Computed properties of Li4Au2AlPb (R3m)

This crystal was built from Li4Au2GaPb (R3m; itself made from Li2AuGa by substitution) by replacing Ga by Al.

PBE: plane-wave DFT (VASP), gave the structure
PET-OMAD-S: machine-learned potential, relaxed for itself

Computing times, on virtual CPUs of a shared server
Method | k-points | One run
PBE (VASP) | 9×9×9 | 4.9 min on 1 CPU
r2SCAN (VASP) | 9×9×9 | 5.7 min on 1 CPU
PET-OMAD-S | n/a | under 1 s on 1 CPU
One run is the wall time to compute the 8-atom cell from scratch, at fixed geometry with those k-points, plus any analysis of its bands, orbitals and charges, which differs between methods.

The density of states is a broadened average over interpolated bands, and can be 20% or more from the value at the Fermi level itself.

data_Li4Au2AlPb
_symmetry_space_group_name_H-M 'R3m'
_symmetry_Int_Tables_number 160
_cell_length_a 4.525
_cell_length_b 4.525
_cell_length_c 22.93
_cell_angle_alpha 90
_cell_angle_beta 90
_cell_angle_gamma 120
loop_
_atom_site_label
_atom_site_fract_x
_atom_site_fract_y
_atom_site_fract_z
Li1 0 0 0.3744
Li2 0 0 0.7492
Li3 0 0 0.8796
Li4 0 0 0.2539
Al1 0 0 0.9979
Au1 0 0 0.11
Au2 0 0 0.6331
Pb1 0 0 0.5019

Property | PBE | PET-OMAD-S
Formation energy (eV/atom) | −0.465 | −0.455
Volume per atom (Å³) | 16.94 | 16.27
Bulk modulus (GPa) | n/a | 58
Density of states at E_F (states/eV per atom) | 0.29 | n/a

It has no band gap in PBE.

At 0 K, PET-OMAD-S finds no imaginary vibration in a supercell of 32 atoms.